TiMnIrSn (F-43m)

This crystal was modelled from TiMnCoSn (F-43m) by replacing Co by Ir.

The geometry is from r2SCAN (our DFT code, 500 eV cutoff) under symmetry constraints. Values from the hybrid HSE06 (our DFT code) and PBEsol (our DFT code) follow a separate relaxation.

Computing times, on virtual CPUs of a shared AMD EPYC server
Method | k-points | One run
r2SCAN (our DFT code) | 10×10×10 | 23 s on 1 CPU
r2SCAN (VASP) | 10×10×10 | not given
PBEsol (our DFT code) | 10×10×10 | 23 s on 1 CPU
mBEEF (VASP) | 10×10×10 | not given
r2SCAN+rVV10 (our DFT code) | 10×10×10 | 18 s on 1 CPU
HSE06 (our DFT code) | 10×10×10 | 34 s on 6 CPUs
HSE12 (our DFT code) | 4×4×4 | 25 s on 1 CPU
RPA@r2SCAN (VASP) | n/a | not given
One run is the wall time to compute the 4-atom cell from scratch, at fixed geometry with those k-points, plus any analysis of its bands, orbitals and charges, which differs between methods. Semilocal runs correct the energies, forces and stresses of HSE12 (our DFT code) for a coarse k-mesh, and a single run's time leaves them out. The RPA's time for a cell covers about twenty starts of its program, on the primitive cell and several k-meshes, which count as one run.

The properties listed below are for a state with no moment on Mn. Spin-orbit coupling is left out of the properties listed below, though the crystal holds Ir. The formation energy's elemental references include antiferromagnetic fcc Mn.

Property | r2SCAN | HSE06 | PBEsol
Band gap (eV) | 0.52 | 1.26 | 0.15
Formation energy (eV/atom) | −0.385 | −0.270 | −0.428
Volume per atom (Å³) | 14.86 | 14.77 | 14.61
Bulk modulus (GPa) | n/a | n/a | 220
Harmonic-mean electron mass (m_e) | 0.676 | n/a | n/a
Harmonic-mean hole mass (m_e) | 0.36 | n/a | n/a

In r2SCAN the gap is indirect; the valence edge is mainly Mn d and Ti d; the conduction edge is mainly Ti d. The hybrid HSE12 in our DFT code disagrees on the harmonic-mean electron mass, giving 3.843 m_e. mBEEF in the program VASP disagrees on the harmonic-mean electron mass, giving 2.852 m_e.

At 0 K, r2SCAN finds no imaginary vibration at the zone centre. The RPA's numerical error is about 5 meV per atom in a crystal with a clear gap and 15 in one without, or at times three times that, so it doesn't resolve smaller differences. Its formation energies count from magnetic elements whose own energies can be 0.1 to 0.2 eV per atom off. In RPA@r2SCAN (VASP), at the r2SCAN geometry, this crystal's formation energy from the elements is −0.487 eV/atom.

Cubic, F-43m (No. 216), with a = 6.195 Å
Ti 4a (0, 0, 0)
Mn 4c (1/4, 1/4, 1/4)
Ir 4d (1/4, 1/4, 3/4)
Sn 4b (0, 0, 1/2)